Relaxed structures: LuCu2In

In LuCu2In, one In atom in 8 was replaced by Al, Zn or Ag. All runs used one cell of 32 atoms, in which the atoms and the lattice relaxed.

Al substituting for In in LuCu2In (Fm-3m), 1 in 8, relaxed in PBE (VASP):
{"group": "Fm-3m", "cell": {"a": 13.082}, "sites": [["Al", "4a", 0, 0, 0], ["Cu", "32f", 0.1196, 0.1196, 0.1196], ["Cu", "32f", 0.1249, 0.1249, 0.3751], ["In", "4b", 0, 0, 0.5], ["In", "24d", 0, 0.25, 0.25], ["Lu", "8c", 0.25, 0.25, 0.25], ["Lu", "24e", 0, 0, 0.2503]]}

Zn substituting for In in LuCu2In (Fm-3m), 1 in 8, relaxed in PBE (VASP):
{"group": "Fm-3m", "cell": {"a": 13.082}, "sites": [["Cu", "32f", 0.1208, 0.1208, 0.1208], ["Cu", "32f", 0.1248, 0.1248, 0.3752], ["In", "4b", 0, 0, 0.5], ["In", "24d", 0, 0.25, 0.25], ["Lu", "8c", 0.25, 0.25, 0.25], ["Lu", "24e", 0, 0, 0.2495], ["Zn", "4a", 0, 0, 0]]}

Ag substituting for In in LuCu2In (Fm-3m), 1 in 8, relaxed in PBE (VASP):
{"group": "Fm-3m", "cell": {"a": 13.11}, "sites": [["Ag", "4a", 0, 0, 0], ["Cu", "32f", 0.124, 0.124, 0.124], ["Cu", "32f", 0.1248, 0.1248, 0.3752], ["In", "4b", 0, 0, 0.5], ["In", "24d", 0, 0.25, 0.25], ["Lu", "8c", 0.25, 0.25, 0.25], ["Lu", "24e", 0, 0, 0.2485]]}
